Relaxed structures: Hg3Se2Te

Films of Hg3Se2Te with (010) faces were cut to different thicknesses. Each has the bulk's composition, and bare surfaces. Indices refer to the conventional cell of the ordered crystal (Cc). On the cubic axes of the simpler crystal in which Se and Te aren't told apart, (010) is of the type {110}. The in-plane lattice was held at the bulk's, and all atoms relaxed.

The (010) surface of Hg3Se2Te (Cc), 6.7 Å film, relaxed in r2SCAN:
12
Lattice="7.7261 -0.0178 0 -2.5498 7.2931 0 0 0 17.4669" pbc="T T F"
Te 0.022 2.817 6.192
Se 2.642 6.429 6.454
Hg 7.528 0.17 7.028
Hg 2.435 3.883 7.031
Se 4.059 2.684 8.736
Hg -1.031 3.565 8.701
Se -1.079 6.339 8.731
Hg 1.557 7.203 8.766
Hg 7.573 0.227 10.436
Hg 2.39 3.826 10.439
Se 0.054 2.792 11.013
Te 2.61 6.455 11.275

The (010) surface of Hg3Se2Te (Cc), 6.7 Å film, relaxed in PBEsol:
12
Lattice="7.658 -0.0129 0 -2.5229 7.228 0 0 0 17.4669" pbc="T T F"
Te 0.023 2.792 6.226
Se 2.622 6.377 6.456
Hg 7.459 0.167 7.05
Hg 2.419 3.856 7.051
Se 4.034 2.656 8.735
Hg -1.028 3.539 8.715
Se -1.057 6.277 8.732
Hg 1.54 7.147 8.752
Hg 7.51 0.236 10.415
Hg 2.368 3.788 10.417
Se 0.054 2.769 11.011
Te 2.591 6.4 11.241

The (010) surface of Hg3Se2Te (Cc), 13.3 Å film, relaxed in r2SCAN:
24
Lattice="7.7261 -0.0178 0 -2.5498 7.2931 0 0 0 24.1253" pbc="T T F"
Te 0.087 2.793 6.21
Se 2.707 6.366 6.334
Hg 7.476 0.191 7.174
Hg 2.418 3.913 7.249
Hg 3.851 0.118 8.278
Hg 6.404 3.736 8.395
Se -1.131 6.402 8.85
Se 3.987 2.713 8.947
Te 2.693 6.373 10.738
Se 0.125 2.755 10.751
Hg 0.107 0.115 11.163
Hg 2.586 3.624 11.35
Hg 6.449 3.615 12.775
Hg 3.97 0.106 12.963
Se 3.988 2.746 13.375
Te -1.17 6.382 13.387
Se 0.124 2.722 15.178
Se 2.732 6.393 15.276
Hg 2.541 3.745 15.73
Hg -0.012 0.127 15.847
Hg 6.281 3.904 16.877
Hg 3.613 0.2 16.951
Se -1.157 6.375 17.791
Te 3.95 2.784 17.915

The (010) surface of Hg3Se2Te (Cc), 13.3 Å film, relaxed in PBEsol:
24
Lattice="7.658 -0.0129 0 -2.5229 7.228 0 0 0 24.1253" pbc="T T F"
Te 0.055 2.795 6.273
Se 2.651 6.335 6.367
Hg 7.39 0.199 7.164
Hg 2.397 3.893 7.239
Hg 3.852 0.076 8.402
Hg -1.226 3.671 8.563
Se -1.131 6.343 8.831
Se 3.954 2.696 8.928
Se 0.092 2.75 10.829
Te 2.642 6.352 10.806
Hg 0.12 0.1 11.037
Hg 2.604 3.579 11.186
Hg -1.225 3.585 12.94
Hg 3.949 0.094 13.088
Se 3.921 2.743 13.297
Te -1.187 6.358 13.32
Se 0.125 2.703 15.198
Se 2.698 6.337 15.295
Hg 2.603 3.665 15.562
Hg 0.023 0.082 15.723
Hg 6.226 3.886 16.886
Hg 3.561 0.206 16.961
Se -1.178 6.341 17.758
Te 3.884 2.788 17.853

The (010) surface of Hg3Se2Te (Cc), 20.0 Å film, relaxed in r2SCAN:
36
Lattice="7.7261 -0.0178 0 -2.5498 7.2931 0 0 0 30.7838" pbc="T T F"
Te 0.019 2.839 6.189
Se 2.64 6.413 6.32
Hg 7.436 0.219 7.086
Hg 2.387 3.936 7.145
Hg 3.878 0.071 8.394
Hg -1.227 3.7 8.53
Se 3.971 2.735 8.828
Se -1.17 6.409 8.753
Se 0.056 2.792 10.825
Te 2.624 6.447 10.85
Hg 0.099 0.114 10.957
Hg 2.599 3.64 11.054
Hg -1.222 3.605 13.028
Se 3.945 2.757 13.171
Te -1.185 6.42 13.24
Hg 4.033 0.066 13.263
Se 0.059 2.783 15.295
Hg 2.572 3.738 15.274
Hg -0.016 0.1 15.51
Se 2.647 6.421 15.489
Te 3.953 2.765 17.543
Hg -1.105 3.721 17.521
Se -1.193 6.412 17.613
Hg 1.366 7.243 17.755
Hg 0.01 0.002 19.73
Hg 2.688 3.751 19.827
Te 0.036 2.81 19.933
Se 2.644 6.429 19.959
Se 3.968 2.753 22.03
Se -1.167 6.391 21.956
Hg 3.911 0.044 22.254
Hg -1.26 3.726 22.39
Hg 7.524 0.28 23.639
Hg 2.298 3.875 23.698
Se 0.052 2.775 24.464
Te 2.608 6.476 24.595

The (010) surface of Hg3Se2Te (Cc), 20.0 Å film, relaxed in PBEsol:
36
Lattice="7.658 -0.0129 0 -2.5229 7.228 0 0 0 30.7838" pbc="T T F"
Te 0.019 2.816 6.275
Se 2.619 6.361 6.388
Hg 7.376 0.214 7.145
Hg 2.377 3.902 7.202
Hg 3.866 0.055 8.48
Hg -1.2 3.658 8.618
Se -1.146 6.346 8.806
Se 3.947 2.706 8.878
Se 0.051 2.773 10.886
Te 2.605 6.391 10.901
Hg 0.1 0.117 10.958
Hg 2.582 3.598 11.052
Hg -1.218 3.576 13.08
Se 3.901 2.746 13.185
Te -1.186 6.372 13.247
Hg 3.972 0.085 13.28
Se 0.056 2.764 15.31
Hg 2.55 3.709 15.278
Hg -0.018 0.102 15.506
Se 2.623 6.372 15.474
Te 3.904 2.751 17.537
Hg -1.118 3.705 17.504
Se -1.19 6.367 17.599
Hg 1.349 7.184 17.703
Hg -2.508 7.218 19.732
Hg 2.668 3.725 19.826
Te 0.038 2.784 19.882
Se 2.618 6.381 19.897
Se -1.143 6.327 21.906
Se 3.945 2.726 21.978
Hg 3.89 0.038 22.166
Hg -1.225 3.675 22.304
Hg 7.467 0.281 23.582
Hg 2.286 3.834 23.638
Se 0.052 2.754 24.396
Te 2.587 6.424 24.509
